Triclinic Li4Bi2Al2Se3S5 from first principles

This crystal was built from Li2TlAlSe4 (I-4) by replacing 62.5% of the Se by S in an ordered pattern, then replacing Tl by Bi.

How was it computed?
Structure relaxed by PBEsol in the program GPAW. Also run on that structure: the hybrid HSE06 (VASP).

Computing times, on virtual CPUs of a shared AMD EPYC server
Method | k-points | One run
PBEsol (GPAW) | 4×4×4 | 2.9 min on 8 CPUs
r2SCAN (VASP) | 4×4×4 | not given
TASK (VASP) | 4×4×4 | not given
ωB97X (VASP) | 2×2×2 | not given
HSE06 (VASP) | 2×2×2 | not given
One run is the wall time to compute the 16-atom cell from scratch, at fixed geometry with those k-points, plus any analysis of its bands, orbitals and charges, which differs between methods.

Spin-orbit coupling is left out of the properties listed below, though the crystal holds Bi. The formation energy's elemental references include the S8 molecule.

What does the calculation predict?
Method | Band gap (eV) | Formation energy (eV/atom) | Volume per atom (Å³) | Harmonic-mean electron mass (m_e)
PBEsol | 1.21 | −0.888 | 23.27 | 0.535
HSE06 | 1.92 | n/a | n/a | n/a

In PBEsol the gap is indirect; the valence edge is mainly S p and Se p; the conduction edge is mainly Bi p and Se p. ωB97X typically makes a semiconductor's gap 4.2 eV too wide. The hybrid ωB97X in the program VASP disagrees on the band gap, giving 6.10 eV. The machine-learned potential PET-MAD-S 1.6+D3(BJ) has no result, as it relaxes the crystal to another structure.

Where are the atoms?
The crystal is triclinic (P1). Its primitive cell in extended XYZ format, in Å:
16
Lattice="2.826 3.1932 -6.0499 2.4622 2.541 5.5163 5.6448 -6.1063 0.1383" pbc="T T T"
Li 10.837 -0.348 -0.417
Li 5.287 -0.262 -0.375
Li 2.686 -0.093 2.81
Li 5.709 -2.98 -2.858
Al 8.38 -0.192 -3.142
Al 2.886 0.069 -2.94
S 7.029 -1.278 -1.709
S 4.022 1.575 4.048
S 4.291 1.459 -1.808
S 6.901 -1.992 4.113
S 6.776 -4.836 1.745
Se 4.083 4.101 1.102
Se 4.276 -1.843 1.47
Se 6.573 0.981 1.38
Bi 8.005 -3.428 -0.294
Bi 7.829 2.524 -0.635